Relaxed structures: LaIrSi3

In LaIrSi3, every La atom was replaced by Sc or Gd. Each began in the structure of LaIrSi3, and the atoms and the lattice relaxed within its symmetry.

LaIrSi3 (I4mm), relaxed in RPBE (GPAW):
{"group": "I4mm", "cell": {"a": 4.328, "c": 9.948}, "sites": [["Ir", "2a", 0, 0, 0.6542], ["La", "2a", 0, 0, 0.9988], ["Si", "2a", 0, 0, 0.412], ["Si", "4b", 0, 0.5, 0.2623]]}

ScIrSi3 (I4mm), relaxed in RPBE (GPAW):
{"group": "I4mm", "cell": {"a": 4.124, "c": 9.868}, "sites": [["Ir", "2a", 0, 0, 0.6495], ["Sc", "2a", 0, 0, 0.9919], ["Si", "2a", 0, 0, 0.4153], ["Si", "4b", 0, 0.5, 0.2664]]}

GdIrSi3 (I4mm), spin-polarized, relaxed in PBEsol (VASP):
{"group": "I4mm", "cell": {"a": 4.167, "c": 9.765}, "sites": [["Gd", "2a", 0, 0, 0.9969], ["Ir", "2a", 0, 0, 0.6514], ["Si", "2a", 0, 0, 0.4135], ["Si", "4b", 0, 0.5, 0.2639]]}
